Crystal record: ZrMnNi (Amm2)

The starting structure is Materials Project mp-1215315.

VASP relaxed the atoms and the lattice in PBE, with PBE PAW potentials (Mn_pv, Ni_pv, Zr_sv), a 520 eV cutoff, Gaussian smearing of 0.1 eV and 6×6×2 k-points along the computed cell's own vectors. The spins are collinear and spin–orbit coupling is left out, so no moment has an orbital part. An atom's moment is the part within a sphere round it, so the atoms' moments needn't add up to the cell's. In a test, such moments on V to Ni lay typically 0.2 to 0.4 μB from measured ordered moments. In a test, a search of spin orders like the one below ended with antiparallel spins for three in four known antiferromagnets, and with parallel ones for seven in eight ferromagnets.

Computing times, on virtual CPUs of a shared Intel Xeon server
Method | k-points | Work | Runs | Total CPU time
PBE (VASP) | 6×6×2 | 1 cell of 24 atoms, relaxed | 9 | 28 h
A total includes any relaxation, mostly from another method's geometry, and further runs for band edges, spin states, other properties or references, whose cells and meshes can differ.

The PBE formation energy is against the pure elements, each relaxed by the same method, and has no fitted corrections. In a test on known compounds, such values lay typically 0.05 eV per atom from measured enthalpies, and over 0.18 in one case of ten. It doesn't show whether the crystal is stable against other compounds.

The crystal is orthorhombic (Amm2). Its 24-atom cell in fractional coordinates:
a, b, c = 4.922, 5.008, 15.992 Å; α, β, γ = 90°, 90°, 119.43°
Mn 0.0051 0.0102 0.6209
Mn 0.0051 0.0102 0.8791
Mn 0.3382 0.1604 0
Mn 0.8222 0.1604 0
Mn 0.0051 0.0102 0.1209
Mn 0.0051 0.0102 0.3791
Mn 0.3382 0.1604 0.5
Mn 0.8222 0.1604 0.5
Ni 0.8272 0.6544 0
Ni 0.6677 0.8357 0.75
Ni 0.168 0.8357 0.75
Ni 0.166 0.3319 0.75
Ni 0.8272 0.6544 0.5
Ni 0.6677 0.8357 0.25
Ni 0.168 0.8357 0.25
Ni 0.166 0.3319 0.25
Zr 0.334 0.6679 0.5946
Zr 0.6656 0.3312 0.6558
Zr 0.6656 0.3312 0.8442
Zr 0.334 0.6679 0.9054
Zr 0.334 0.6679 0.0946
Zr 0.6656 0.3312 0.1558
Zr 0.6656 0.3312 0.3442
Zr 0.334 0.6679 0.4054

Spin moments in μB, in the same order of atoms:
PBE: 1.82 −1.82 0.68 0.68 −1.82 1.82 −0.68 −0.68 −0.04 0.00 0.00 0.00 0.04 0.00 0.00 0.00 −0.06 −0.02 0.02 0.06 0.06 0.02 −0.02 −0.06

Net spin moment of the 24-atom cell: PBE gives 0.00 μB
Formation energy: PBE gives −0.293 eV/atom
Volume: PBE gives 14.30 Å³ per atom

In PBE the state given has antiparallel spins that cancel, and no gap or one of under 0.1 eV. Its spins started with sizes of 4 μB on Mn. The cell was doubled to hold this order. The crystal was first relaxed from a start with parallel spins, and two other patterns of signs were then tried at that geometry. The lower lay 7 meV per atom of Mn below the first state, so it was relaxed in its turn and is the one given. The first had antiparallel spins that don't cancel, with a net moment of 3.56 μB for this cell. So small a difference leaves the true order open. The relaxation kept the symmetry of the atoms and their starting spins. Any distortions of under 0.02 Å were then averaged out.